Monoclinic Y2In2Se5S from first principles

Y2In2Se5S was modelled from YInSe3 (P3m1) by replacing 16.7% of the Se by S in an ordered pattern.

How was it computed?
Structure relaxed by r2SCAN+D3(BJ) in a DFT program. Relaxed separately: the hybrid HSE06+D3(BJ) and rVV10.

Computing times, on virtual CPUs of a shared AMD EPYC server
Method | k-points | One run
r2SCAN+D3(BJ) | 6×6×6 | 4.5 min on 1 CPU
rVV10 | 6×6×6 | 2.6 min on 1 CPU
r2SCAN+D3(BJ)-ATM | 6×6×6 | 2 min on 1 CPU
HSE06+D3(BJ) | 4×4×4 | 3.2 min on 4 CPUs
One run is the wall time to compute the 10-atom cell from scratch, at fixed geometry with those k-points, plus any analysis of its bands, orbitals and charges, which differs between methods. Semilocal runs correct the energies, forces and stresses of HSE06+D3(BJ) for a coarse k-mesh, and a single run's time leaves them out.

The formation energy's elemental references include the S8 molecule. HSE06+D3(BJ): In tests on layered crystals, this functional made a layer's own lattice about 1% too small, and put the layers about 3% too close. The HSE06+D3(BJ) k-mesh is coarse, which can put its gap about 0.05 eV off.

Where are the atoms?
The crystal is monoclinic (Cm). Its primitive cell in extended XYZ format, in Å:
10
Lattice="-2.0577 3.5641 0 -6.1686 -3.5614 -0.0025 4.116 0.0003 9.595" pbc="T T T"
S 0.003 0.001 5.116
Se -4.108 0.004 5.305
Se -6.173 -1.188 1.651
Se -2.059 -1.189 1.645
Se 2.056 1.187 8.134
Se -2.052 1.191 8.123
Y -4.109 0.004 9.548
Y -0.002 -0.001 9.544
In -0.015 2.368 4.189
In -2.034 -1.174 4.176

Y has 6 Se at 2.76 to 2.92 Å.

What is known of its stability?
At 0 K, r2SCAN+D3(BJ) finds no imaginary vibration at the zone centre. Its r2SCAN+D3(BJ) energy of mixing from YInSe3 and YInS3 in the P3m1 structure is +24 meV/atom.

What does the calculation predict?
Property | r2SCAN+D3(BJ) | HSE06+D3(BJ) | rVV10
Band gap (eV) | 0.81 | 1.38 | 0.36
Formation energy (eV/atom) | −1.435 | −1.400 | −1.189
Volume per atom (Å³) | 28.12 | 26.91 | 28.93
Bulk modulus (GPa) | n/a | n/a | 37
Harmonic-mean electron mass (m_e) | 0.186 | n/a | 0.159
Harmonic-mean hole mass (m_e) | 0.52 | n/a | 0.42
Shear modulus (GPa) | n/a | n/a | 16

In r2SCAN+D3(BJ) the gap is direct in this ordered cell; the valence edge is mainly Se p.